Relaxed structures: NbWMo2Se8

Biaxial strain was applied to NbWMo2Se8 in the (0001) plane. Positive strain is tensile. The atoms and the rest of the lattice relaxed, so that the only stress is the imposed one.

NbWMo2Se8 (P3m1), -1% biaxial strain in the (0001) plane, relaxed in PBE+D3(BJ) (VASP):
{"group": "P3m1", "cell": {"a": 3.281, "c": 25.434}, "sites": [["Mo", "1b", "1/3", "2/3", 0.6247], ["Mo", "1c", "2/3", "1/3", 0.375], ["Nb", "1b", "1/3", "2/3", 0.1254], ["Se", "1b", "1/3", "2/3", 0.3092], ["Se", "1b", "1/3", "2/3", 0.4408], ["Se", "1b", "1/3", "2/3", 0.8086], ["Se", "1b", "1/3", "2/3", 0.9412], ["Se", "1c", "2/3", "1/3", 0.0572], ["Se", "1c", "2/3", "1/3", 0.1936], ["Se", "1c", "2/3", "1/3", 0.5588], ["Se", "1c", "2/3", "1/3", 0.6905], ["W", "1c", "2/3", "1/3", 0.8749]]}

NbWMo2Se8 (P3m1), -2% biaxial strain in the (0001) plane, relaxed in PBE+D3(BJ) (VASP):
{"group": "P3m1", "cell": {"a": 3.247, "c": 25.558}, "sites": [["Mo", "1b", "1/3", "2/3", 0.6247], ["Mo", "1c", "2/3", "1/3", 0.375], ["Nb", "1b", "1/3", "2/3", 0.1254], ["Se", "1b", "1/3", "2/3", 0.3091], ["Se", "1b", "1/3", "2/3", 0.441], ["Se", "1b", "1/3", "2/3", 0.8084], ["Se", "1b", "1/3", "2/3", 0.9413], ["Se", "1c", "2/3", "1/3", 0.057], ["Se", "1c", "2/3", "1/3", 0.1938], ["Se", "1c", "2/3", "1/3", 0.5587], ["Se", "1c", "2/3", "1/3", 0.6906], ["W", "1c", "2/3", "1/3", 0.8749]]}

NbWMo2Se8 (P3m1), -3% biaxial strain in the (0001) plane, relaxed in PBE+D3(BJ) (VASP):
{"group": "P3m1", "cell": {"a": 3.214, "c": 25.675}, "sites": [["Mo", "1b", "1/3", "2/3", 0.6247], ["Mo", "1c", "2/3", "1/3", 0.3749], ["Nb", "1b", "1/3", "2/3", 0.1254], ["Se", "1b", "1/3", "2/3", 0.3088], ["Se", "1b", "1/3", "2/3", 0.4411], ["Se", "1b", "1/3", "2/3", 0.8083], ["Se", "1b", "1/3", "2/3", 0.9417], ["Se", "1c", "2/3", "1/3", 0.0568], ["Se", "1c", "2/3", "1/3", 0.194], ["Se", "1c", "2/3", "1/3", 0.5585], ["Se", "1c", "2/3", "1/3", 0.6908], ["W", "1c", "2/3", "1/3", 0.875]]}

NbWMo2Se8 (P3m1), -3% biaxial strain in the (0001) plane, other dimensions held, relaxed in PBE+D3(BJ) (VASP):
{"group": "P3m1", "cell": {"a": 3.214, "c": 25.344}, "sites": [["Mo", "1b", "1/3", "2/3", 0.6246], ["Mo", "1c", "2/3", "1/3", 0.375], ["Nb", "1b", "1/3", "2/3", 0.1255], ["Se", "1b", "1/3", "2/3", 0.3082], ["Se", "1b", "1/3", "2/3", 0.442], ["Se", "1b", "1/3", "2/3", 0.8074], ["Se", "1b", "1/3", "2/3", 0.9423], ["Se", "1c", "2/3", "1/3", 0.0561], ["Se", "1c", "2/3", "1/3", 0.1948], ["Se", "1c", "2/3", "1/3", 0.5577], ["Se", "1c", "2/3", "1/3", 0.6915], ["W", "1c", "2/3", "1/3", 0.8749]]}
